Orthorhombic ZrTi2Cd2Sn2 from first principles

The starting structure is that of ScTi2Ga4 (I4/mmm), with Ga replaced by equal parts of Cd and Sn and Sc replaced by Zr in one ordered arrangement.

Method
PBE: plane-wave DFT (VASP), gave the structure
PET-MAD-S 1.6: machine-learned potential, relaxed for itself
LAK: meta-GGA DFT (VASP), at the PBE geometry

Computing times, on virtual CPUs of a shared server
Method | k-points | One run
PBE (VASP) | 9×9×9 | 2.9 min on 6 CPUs
LAK (VASP) | 9×9×9 | 5.2 min on 12 CPUs
PET-MAD-S 1.6 | n/a | under 1 s on 1 CPU
One run is the wall time to compute the 7-atom cell from scratch, at fixed geometry with those k-points, plus any analysis of its bands, orbitals and charges, which differs between methods.

The density of states is a broadened average over interpolated bands, and can be 20% or more from the value at the Fermi level itself.

Structure
data_ZrTi2Cd2Sn2
_symmetry_space_group_name_H-M 'Fmmm'
_symmetry_Int_Tables_number 69
_cell_length_a 5.718
_cell_length_b 10.005
_cell_length_c 10.146
_cell_angle_alpha 90
_cell_angle_beta 90
_cell_angle_gamma 90
loop_
_atom_site_label
_atom_site_fract_x
_atom_site_fract_y
_atom_site_fract_z
Ti1 0.25 0.25 0.25
Zr1 0 0 0
Cd1 0 0.2943 0
Sn1 0 0 0.3017

Properties
Method | Formation energy (eV/atom) | Volume per atom (Å³) | Bulk modulus (GPa) | Density of states at E_F (states/eV per atom)
PBE | −0.159 | 20.73 | n/a | 0.80
PET-MAD-S 1.6 | −0.194 | 20.34 | 95 | n/a
LAK | n/a | n/a | n/a | 0.68

It has no band gap in PBE, and the states at the Fermi level are mainly Ti d and Zr d.

Stability
At 0 K, PET-MAD-S 1.6 finds a vibration that is very soft or unstable.